Orthorhombic Lu4CoSn8 from first principles

The starting structure is Materials Project mp-1222557.

VASP relaxed the atoms and the lattice in PBE, with PBE PAW potentials (Co, Sn_d, Lu_3), a 520 eV cutoff, Gaussian smearing of 0.1 eV and 6×6×2 k-points along the computed cell's own vectors. The spins are collinear and spin–orbit coupling is left out, so no moment has an orbital part. An atom's moment is the part within a sphere round it, so the atoms' moments needn't add up to the cell's.

Computing times, on virtual CPUs of a shared Intel Xeon server
Method | k-points | Work | Runs | Total CPU time
PBE (VASP) | 6×6×2 | 1 cell of 13 atoms, relaxed | 7 | 28 h
A total includes any relaxation, mostly from another method's geometry, and further runs for band edges, spin states, other properties or references, whose cells and meshes can differ.

The PBE formation energy is against the pure elements, each relaxed by the same method, and has no fitted corrections. In a test on known compounds, such values lay typically 0.05 eV per atom from measured enthalpies, and over 0.18 in one case of ten. It doesn't show whether the crystal is stable against other compounds.

The crystal is orthorhombic, Pmm2 (No. 25), with a = 4.381 Å, b = 4.390 Å, c = 16.432 Å. These and the sites are of the conventional cell, and the computed one has 13 atoms.

Element | Site | Position | Spin moment in PBE (μB)
Co | 1a | 0, 0, 0.3086 | 0.00
Sn | 1b | 0, 1/2, 0.2365 | 0.00
Sn | 1a | 0, 0, 0.7521 | 0.00
Sn | 1c | 1/2, 0, 0.2360 | 0.00
Sn | 1d | 1/2, 1/2, 0.7560 | 0.00
Sn | 1a | 0, 0, 0.4568 | 0.00
Sn | 1b | 0, 1/2, 0.9331 | 0.00
Sn | 1d | 1/2, 1/2, 0.0614 | 0.00
Sn | 1c | 1/2, 0, 0.5781 | 0.00
Lu | 1a | 0, 0, 0.0965 | 0.00
Lu | 1b | 0, 1/2, 0.6045 | 0.00
Lu | 1d | 1/2, 1/2, 0.3948 | 0.00
Lu | 1c | 1/2, 0, 0.9026 | 0.00

Net spin moment of the 13-atom cell: PBE gives 0.00 μB
Formation energy: PBE gives −0.431 eV/atom
Volume: PBE gives 24.31 Å³ per atom

In PBE the state given has no atom with a moment of 0.1 μB or more, and no gap or one of under 0.1 eV. Its spins started with sizes of 2.5 μB on Co. The crystal was first relaxed from a start with parallel spins, and two other patterns of signs were then tried at that geometry. Both ended with much the same moments as the first. An order that wasn't tried may lie lower. The relaxation kept the symmetry of the atoms and their starting spins. Any distortions of under 0.02 Å were then averaged out.